Relaxed structures: MgAg2Cu

Biaxial strain was applied to MgAg2Cu in the (110) plane. Positive strain is tensile. Indices refer to the conventional cell of the ordered crystal (I4/mmm). On the tetragonal axes of the simpler crystal in which Mg and Cu aren't told apart, (110) is of the type {100}. The atoms and the rest of the lattice relaxed, so that the only stress is the imposed one.

MgAg2Cu (I4/mmm), relaxed in vdW-DF3-opt1 (Quantum ESPRESSO):
{"group": "I4/mmm", "cell": {"a": 4.042, "c": 7.691}, "sites": [["Ag", "4d", 0, 0.5, 0.25], ["Cu", "2b", 0, 0, 0.5], ["Mg", "2a", 0, 0, 0]]}

MgAg2Cu (I4/mmm), relaxed in LDA (VASP):
{"group": "I4/mmm", "cell": {"a": 3.972, "c": 7.625}, "sites": [["Ag", "4d", 0, 0.5, 0.25], ["Cu", "2b", 0, 0, 0.5], ["Mg", "2a", 0, 0, 0]]}

MgAg2Cu (I4/mmm), relaxed in r2SCAN+SOC (our DFT code):
{"group": "I4/mmm", "cell": {"a": 4.056, "c": 7.762}, "sites": [["Ag", "4d", 0, 0.5, 0.25], ["Cu", "2b", 0, 0, 0.5], ["Mg", "2a", 0, 0, 0]]}

MgAg2Cu (I4/mmm), relaxed in HSE06 (our DFT code):
{"group": "I4/mmm", "cell": {"a": 4.107, "c": 7.802}, "sites": [["Ag", "4d", 0, 0.5, 0.25], ["Cu", "2b", 0, 0, 0.5], ["Mg", "2a", 0, 0, 0]]}

MgAg2Cu (I4/mmm), relaxed in HSE12s (our DFT code):
{"group": "I4/mmm", "cell": {"a": 4.123, "c": 7.82}, "sites": [["Ag", "4d", 0, 0.5, 0.25], ["Cu", "2b", 0, 0, 0.5], ["Mg", "2a", 0, 0, 0]]}

MgAg2Cu (I4/mmm), -2.4% biaxial strain in the (110) plane, relaxed in r2SCAN (our DFT code):
{"group": "Fmmm", "cell": {"a": 5.602, "b": 5.886, "c": 7.571}, "sites": [["Ag", "8f", 0.25, 0.25, 0.25], ["Cu", "4b", 0, 0, 0.5], ["Mg", "4a", 0, 0, 0]]}

MgAg2Cu (I4/mmm), -2.4% biaxial strain in the (110) plane, relaxed in PBEsol (our DFT code):
{"group": "Fmmm", "cell": {"a": 5.558, "b": 5.842, "c": 7.521}, "sites": [["Ag", "8f", 0.25, 0.25, 0.25], ["Cu", "4b", 0, 0, 0.5], ["Mg", "4a", 0, 0, 0]]}

MgAg2Cu (I4/mmm), -2.4% biaxial strain in the (110) plane, relaxed in vdW-DF3-opt1 (Quantum ESPRESSO):
{"group": "Fmmm", "cell": {"a": 5.578, "b": 5.867, "c": 7.51}, "sites": [["Ag", "8f", 0.25, 0.25, 0.25], ["Cu", "4b", 0, 0, 0.5], ["Mg", "4a", 0, 0, 0]]}

MgAg2Cu (I4/mmm), -2.4% biaxial strain in the (110) plane, relaxed in LDA (VASP):
{"group": "Fmmm", "cell": {"a": 5.483, "b": 5.767, "c": 7.441}, "sites": [["Ag", "8f", 0.25, 0.25, 0.25], ["Cu", "4b", 0, 0, 0.5], ["Mg", "4a", 0, 0, 0]]}

MgAg2Cu (I4/mmm), -2.4% biaxial strain in the (110) plane, relaxed in r2SCAN+SOC (our DFT code):
{"group": "Fmmm", "cell": {"a": 5.599, "b": 5.883, "c": 7.574}, "sites": [["Ag", "8f", 0.25, 0.25, 0.25], ["Cu", "4b", 0, 0, 0.5], ["Mg", "4a", 0, 0, 0]]}

MgAg2Cu (I4/mmm), -2.4% biaxial strain in the (110) plane, relaxed in HSE06 (our DFT code):
{"group": "Fmmm", "cell": {"a": 5.668, "b": 5.948, "c": 7.617}, "sites": [["Ag", "8f", 0.25, 0.25, 0.25], ["Cu", "4b", 0, 0, 0.5], ["Mg", "4a", 0, 0, 0]]}

MgAg2Cu (I4/mmm), -2.4% biaxial strain in the (110) plane, relaxed in HSE12s (our DFT code):
{"group": "Fmmm", "cell": {"a": 5.69, "b": 5.972, "c": 7.631}, "sites": [["Ag", "8f", 0.25, 0.25, 0.25], ["Cu", "4b", 0, 0, 0.5], ["Mg", "4a", 0, 0, 0]]}

MgAg2Cu (I4/mmm), -1.2% biaxial strain in the (110) plane, relaxed in r2SCAN (our DFT code):
{"group": "Fmmm", "cell": {"a": 5.671, "b": 5.813, "c": 7.664}, "sites": [["Ag", "8f", 0.25, 0.25, 0.25], ["Cu", "4b", 0, 0, 0.5], ["Mg", "4a", 0, 0, 0]]}

MgAg2Cu (I4/mmm), -1.2% biaxial strain in the (110) plane, relaxed in PBEsol (our DFT code):
{"group": "Fmmm", "cell": {"a": 5.627, "b": 5.767, "c": 7.613}, "sites": [["Ag", "8f", 0.25, 0.25, 0.25], ["Cu", "4b", 0, 0, 0.5], ["Mg", "4a", 0, 0, 0]]}

MgAg2Cu (I4/mmm), -1.2% biaxial strain in the (110) plane, relaxed in vdW-DF3-opt1 (Quantum ESPRESSO):
{"group": "Fmmm", "cell": {"a": 5.647, "b": 5.79, "c": 7.602}, "sites": [["Ag", "8f", 0.25, 0.25, 0.25], ["Cu", "4b", 0, 0, 0.5], ["Mg", "4a", 0, 0, 0]]}

MgAg2Cu (I4/mmm), -1.2% biaxial strain in the (110) plane, relaxed in LDA (VASP):
{"group": "Fmmm", "cell": {"a": 5.55, "b": 5.692, "c": 7.532}, "sites": [["Ag", "8f", 0.25, 0.25, 0.25], ["Cu", "4b", 0, 0, 0.5], ["Mg", "4a", 0, 0, 0]]}

MgAg2Cu (I4/mmm), -1.2% biaxial strain in the (110) plane, relaxed in r2SCAN+SOC (our DFT code):
{"group": "Fmmm", "cell": {"a": 5.668, "b": 5.809, "c": 7.667}, "sites": [["Ag", "8f", 0.25, 0.25, 0.25], ["Cu", "4b", 0, 0, 0.5], ["Mg", "4a", 0, 0, 0]]}

MgAg2Cu (I4/mmm), -1.2% biaxial strain in the (110) plane, relaxed in HSE06 (our DFT code):
{"group": "Fmmm", "cell": {"a": 5.738, "b": 5.87, "c": 7.71}, "sites": [["Ag", "8f", 0.25, 0.25, 0.25], ["Cu", "4b", 0, 0, 0.5], ["Mg", "4a", 0, 0, 0]]}

MgAg2Cu (I4/mmm), -1.2% biaxial strain in the (110) plane, relaxed in HSE12s (our DFT code):
{"group": "Fmmm", "cell": {"a": 5.76, "b": 5.892, "c": 7.725}, "sites": [["Ag", "8f", 0.25, 0.25, 0.25], ["Cu", "4b", 0, 0, 0.5], ["Mg", "4a", 0, 0, 0]]}

MgAg2Cu (I4/mmm), +1.2% biaxial strain in the (110) plane, relaxed in r2SCAN (our DFT code):
{"group": "Fmmm", "cell": {"a": 5.677, "b": 5.809, "c": 7.85}, "sites": [["Ag", "8f", 0.25, 0.25, 0.25], ["Cu", "4b", 0, 0, 0.5], ["Mg", "4a", 0, 0, 0]]}

MgAg2Cu (I4/mmm), +1.2% biaxial strain in the (110) plane, relaxed in PBEsol (our DFT code):
{"group": "Fmmm", "cell": {"a": 5.632, "b": 5.763, "c": 7.798}, "sites": [["Ag", "8f", 0.25, 0.25, 0.25], ["Cu", "4b", 0, 0, 0.5], ["Mg", "4a", 0, 0, 0]]}

MgAg2Cu (I4/mmm), +1.2% biaxial strain in the (110) plane, relaxed in vdW-DF3-opt1 (Quantum ESPRESSO):
{"group": "Fmmm", "cell": {"a": 5.65, "b": 5.784, "c": 7.787}, "sites": [["Ag", "8f", 0.25, 0.25, 0.25], ["Cu", "4b", 0, 0, 0.5], ["Mg", "4a", 0, 0, 0]]}

MgAg2Cu (I4/mmm), +1.2% biaxial strain in the (110) plane, relaxed in LDA (VASP):
{"group": "Fmmm", "cell": {"a": 5.555, "b": 5.685, "c": 7.715}, "sites": [["Ag", "8f", 0.25, 0.25, 0.25], ["Cu", "4b", 0, 0, 0.5], ["Mg", "4a", 0, 0, 0]]}

MgAg2Cu (I4/mmm), +1.2% biaxial strain in the (110) plane, relaxed in r2SCAN+SOC (our DFT code):
{"group": "Fmmm", "cell": {"a": 5.676, "b": 5.805, "c": 7.853}, "sites": [["Ag", "8f", 0.25, 0.25, 0.25], ["Cu", "4b", 0, 0, 0.5], ["Mg", "4a", 0, 0, 0]]}

MgAg2Cu (I4/mmm), +1.2% biaxial strain in the (110) plane, relaxed in HSE06 (our DFT code):
{"group": "Fmmm", "cell": {"a": 5.759, "b": 5.877, "c": 7.898}, "sites": [["Ag", "8f", 0.25, 0.25, 0.25], ["Cu", "4b", 0, 0, 0.5], ["Mg", "4a", 0, 0, 0]]}

MgAg2Cu (I4/mmm), +1.2% biaxial strain in the (110) plane, relaxed in HSE12s (our DFT code):
{"group": "Fmmm", "cell": {"a": 5.782, "b": 5.9, "c": 7.913}, "sites": [["Ag", "8f", 0.25, 0.25, 0.25], ["Cu", "4b", 0, 0, 0.5], ["Mg", "4a", 0, 0, 0]]}

MgAg2Cu (I4/mmm), +2.4% biaxial strain in the (110) plane, relaxed in r2SCAN (our DFT code):
{"group": "Fmmm", "cell": {"a": 5.632, "b": 5.878, "c": 7.943}, "sites": [["Ag", "8f", 0.25, 0.25, 0.25], ["Cu", "4b", 0, 0, 0.5], ["Mg", "4a", 0, 0, 0]]}

MgAg2Cu (I4/mmm), +2.4% biaxial strain in the (110) plane, relaxed in PBEsol (our DFT code):
{"group": "Fmmm", "cell": {"a": 5.588, "b": 5.832, "c": 7.891}, "sites": [["Ag", "8f", 0.25, 0.25, 0.25], ["Cu", "4b", 0, 0, 0.5], ["Mg", "4a", 0, 0, 0]]}

MgAg2Cu (I4/mmm), +2.4% biaxial strain in the (110) plane, relaxed in vdW-DF3-opt1 (Quantum ESPRESSO):
{"group": "Fmmm", "cell": {"a": 5.603, "b": 5.853, "c": 7.879}, "sites": [["Ag", "8f", 0.25, 0.25, 0.25], ["Cu", "4b", 0, 0, 0.5], ["Mg", "4a", 0, 0, 0]]}

MgAg2Cu (I4/mmm), +2.4% biaxial strain in the (110) plane, relaxed in LDA (VASP):
{"group": "Fmmm", "cell": {"a": 5.51, "b": 5.752, "c": 7.807}, "sites": [["Ag", "8f", 0.25, 0.25, 0.25], ["Cu", "4b", 0, 0, 0.5], ["Mg", "4a", 0, 0, 0]]}

MgAg2Cu (I4/mmm), +2.4% biaxial strain in the (110) plane, relaxed in r2SCAN+SOC (our DFT code):
{"group": "Fmmm", "cell": {"a": 5.63, "b": 5.874, "c": 7.946}, "sites": [["Ag", "8f", 0.25, 0.25, 0.25], ["Cu", "4b", 0, 0, 0.5], ["Mg", "4a", 0, 0, 0]]}

MgAg2Cu (I4/mmm), +2.4% biaxial strain in the (110) plane, relaxed in HSE06 (our DFT code):
{"group": "Fmmm", "cell": {"a": 5.71, "b": 5.947, "c": 7.991}, "sites": [["Ag", "8f", 0.25, 0.25, 0.25], ["Cu", "4b", 0, 0, 0.5], ["Mg", "4a", 0, 0, 0]]}

MgAg2Cu (I4/mmm), +2.4% biaxial strain in the (110) plane, relaxed in HSE12s (our DFT code):
{"group": "Fmmm", "cell": {"a": 5.736, "b": 5.97, "c": 8.007}, "sites": [["Ag", "8f", 0.25, 0.25, 0.25], ["Cu", "4b", 0, 0, 0.5], ["Mg", "4a", 0, 0, 0]]}

MgAg2Cu (I4/mmm), +2.4% biaxial strain in the (110) plane, other dimensions held, relaxed in r2SCAN (our DFT code):
{"group": "Fmmm", "cell": {"a": 5.74, "b": 5.878, "c": 7.943}, "sites": [["Ag", "8f", 0.25, 0.25, 0.25], ["Cu", "4b", 0, 0, 0.5], ["Mg", "4a", 0, 0, 0]]}

MgAg2Cu (I4/mmm), +2.4% biaxial strain in the (110) plane, other dimensions held, relaxed in PBEsol (our DFT code):
{"group": "Fmmm", "cell": {"a": 5.695, "b": 5.832, "c": 7.891}, "sites": [["Ag", "8f", 0.25, 0.25, 0.25], ["Cu", "4b", 0, 0, 0.5], ["Mg", "4a", 0, 0, 0]]}

MgAg2Cu (I4/mmm), +2.4% biaxial strain in the (110) plane, other dimensions held, relaxed in vdW-DF3-opt1 (Quantum ESPRESSO):
{"group": "Fmmm", "cell": {"a": 5.715, "b": 5.853, "c": 7.879}, "sites": [["Ag", "8f", 0.25, 0.25, 0.25], ["Cu", "4b", 0, 0, 0.5], ["Mg", "4a", 0, 0, 0]]}

MgAg2Cu (I4/mmm), +2.4% biaxial strain in the (110) plane, other dimensions held, relaxed in LDA (VASP):
{"group": "Fmmm", "cell": {"a": 5.618, "b": 5.752, "c": 7.807}, "sites": [["Ag", "8f", 0.25, 0.25, 0.25], ["Cu", "4b", 0, 0, 0.5], ["Mg", "4a", 0, 0, 0]]}

MgAg2Cu (I4/mmm), +2.4% biaxial strain in the (110) plane, other dimensions held, relaxed in r2SCAN+SOC (our DFT code):
{"group": "Fmmm", "cell": {"a": 5.736, "b": 5.874, "c": 7.946}, "sites": [["Ag", "8f", 0.25, 0.25, 0.25], ["Cu", "4b", 0, 0, 0.5], ["Mg", "4a", 0, 0, 0]]}

MgAg2Cu (I4/mmm), +2.4% biaxial strain in the (110) plane, other dimensions held, relaxed in HSE06 (our DFT code):
{"group": "Fmmm", "cell": {"a": 5.807, "b": 5.947, "c": 7.991}, "sites": [["Ag", "8f", 0.25, 0.25, 0.25], ["Cu", "4b", 0, 0, 0.5], ["Mg", "4a", 0, 0, 0]]}

MgAg2Cu (I4/mmm), +2.4% biaxial strain in the (110) plane, other dimensions held, relaxed in HSE12s (our DFT code):
{"group": "Fmmm", "cell": {"a": 5.83, "b": 5.97, "c": 8.007}, "sites": [["Ag", "8f", 0.25, 0.25, 0.25], ["Cu", "4b", 0, 0, 0.5], ["Mg", "4a", 0, 0, 0]]}
